Crystal record: Sr2AuSi (Amm2)

This crystal was modelled from Sr2CuSi (Amm2) by replacing Cu by Au.

How was it computed?
The geometry is from r2SCAN (our DFT code, 500 eV cutoff) under symmetry constraints. Values from PBEsol (our DFT code) follow a separate relaxation.

Computing times, on virtual CPUs of a shared AMD EPYC server
Method | k-points | One run
r2SCAN (our DFT code) | 8×8×8 | 84 s on 1 CPU
PBEsol (our DFT code) | 8×8×8 | 47 s on 1 CPU
LAK (VASP) | 8×8×8 | not given
HSE06 (our DFT code) | 7×7×7 | 77 s on 4 CPUs
One run is the wall time to compute the 4-atom cell from scratch, at fixed geometry with those k-points, plus any analysis of its bands, orbitals and charges, which differs between methods.

The plasma energy is the unscreened one, from the bands' slopes on the Fermi surface, which was sampled on a fine grid of its own, and not on the k-mesh. It is not the plasmon's energy, which is shifted by transitions between bands. Among metals that have been measured, Drude fits to optical data mostly come within 10% of such values for simple and noble metals. They are up to about 40% lower for transition metals and their compounds, and lower still for strongly correlated ones. The mean over directions is a root mean square. Spin-orbit coupling can matter with Au: in tests on metals with 5d elements, it lowered the plasma energy by 5% typically and 17% at most. The resistivity is only the part that phonons cause in a perfect, ordered crystal, by the Boltzmann equation with harmonic phonons and no thermal expansion. In tests, half of 74 compounds measured 1.1 to 2 times r2SCAN's value, or 1.2 to 2.1 times PBEsol's, in part from their defects. A quarter measured more, carbides often several times as much, and a few about a third less than was computed. Spin-orbit coupling is left out, and can matter with Au: in tests with Ta, W, Re, Ir and Pt, leaving it out put the resistivity 4 to 36% low. The mean over directions is the inverse of the mean conductivity, and is near a polycrystal's value.

Where are the atoms?
The crystal is orthorhombic, Amm2 (No. 38), with a = 4.539 Å, b = 4.816 Å, c = 10.704 Å. Its sites are Si 2b (1/2, 0, 0.4065); Au 2a (0, 0, 0.3051); Sr 2a (0, 0, 0.0015), 2b (1/2, 0, 0.7123).

What does the calculation predict?
Method | Formation energy (eV/atom) | Volume per atom (Å³) | Resistivity from phonons at 300 K (mean over directions), in μΩ cm | Drude plasma energy (mean over directions), in eV
r2SCAN | −0.616 | 29.24 | 45.0 | 2.80
PBEsol | −0.563 | 28.32 | 41.2 | 2.85

It has no band gap in r2SCAN. It has none in HSE06 either.

What is known of its stability?
At 0 K, r2SCAN finds no imaginary vibration in a supercell of 108 atoms.